Relaxed structures: Zr4Ir4FeCoNi2Al4

Biaxial strain was applied to Zr4Ir4FeCoNi2Al4 in the (001) plane. Positive strain is tensile. The atoms and the rest of the lattice relaxed, so that the only stress is the imposed one.

Zr4Ir4FeCoNi2Al4 (I-42m), +1.5% biaxial strain in the (001) plane, spin-polarized, relaxed in PBEsol (VASP):
{"group": "I-42m", "cell": {"a": 6.257, "c": 12.181}, "sites": [["Al", "8i", 0.2496, 0.2496, 0.8756], ["Co", "2b", 0, 0, 0.5], ["Fe", "2a", 0, 0, 0], ["Ir", "4c", 0, 0.5, 0], ["Ir", "4e", 0, 0, 0.2507], ["Ni", "4d", 0, 0.5, 0.25], ["Zr", "8i", 0.249, 0.249, 0.125]]}

Zr4Ir4FeCoNi2Al4 (I-42m), +3% biaxial strain in the (001) plane, spin-polarized, relaxed in PBEsol (VASP):
{"group": "I-42m", "cell": {"a": 6.35, "c": 11.959}, "sites": [["Al", "8i", 0.2495, 0.2495, 0.8754], ["Co", "2b", 0, 0, 0.5], ["Fe", "2a", 0, 0, 0], ["Ir", "4c", 0, 0.5, 0], ["Ir", "4e", 0, 0, 0.2511], ["Ni", "4d", 0, 0.5, 0.25], ["Zr", "8i", 0.2489, 0.2489, 0.1253]]}

Zr4Ir4FeCoNi2Al4 (I-42m), +4.5% biaxial strain in the (001) plane, spin-polarized, relaxed in PBEsol (VASP):
{"group": "I-42m", "cell": {"a": 6.442, "c": 11.782}, "sites": [["Al", "8i", 0.2494, 0.2494, 0.8754], ["Co", "2b", 0, 0, 0.5], ["Fe", "2a", 0, 0, 0], ["Ir", "4c", 0, 0.5, 0], ["Ir", "4e", 0, 0, 0.2513], ["Ni", "4d", 0, 0.5, 0.25], ["Zr", "8i", 0.2489, 0.2489, 0.1255]]}

Zr4Ir4FeCoNi2Al4 (I-42m), +4.5% biaxial strain in the (001) plane, other dimensions held, spin-polarized, relaxed in PBEsol (VASP):
{"group": "I-42m", "cell": {"a": 6.442, "c": 12.455}, "sites": [["Al", "8i", 0.2495, 0.2495, 0.8759], ["Co", "2b", 0, 0, 0.5], ["Fe", "2a", 0, 0, 0], ["Ir", "4c", 0, 0.5, 0], ["Ir", "4e", 0, 0, 0.2507], ["Ni", "4d", 0, 0.5, 0.25], ["Zr", "8i", 0.2489, 0.2489, 0.125]]}
